Relaxed structures: Cs2Pb2Cl3I3

In Cs2Pb2Cl3I3, every Cl atom was replaced by F or Br. Each began in the structure of Cs2Pb2Cl3I3, and the atoms and the lattice relaxed within its symmetry.

Cs2Pb2Br3I3 (Pmm2), held on the lattice of Cs2Pb2Cl3I3, relaxed in PBE (VASP):
{"group": "Pmm2", "cell": {"a": 6.062, "b": 8.561, "c": 8.724}, "sites": [["Br", "1c", 0.5, 0, 0.0286], ["Br", "2g", 0, 0.2378, 0.2687], ["Cs", "1c", 0.5, 0, 0.4635], ["Cs", "1d", 0.5, 0.5, 0.9865], ["I", "1d", 0.5, 0.5, 0.4381], ["I", "2g", 0, 0.2535, 0.7623], ["Pb", "1a", 0, 0, 0.0259], ["Pb", "1b", 0, 0.5, 0.4954]]}
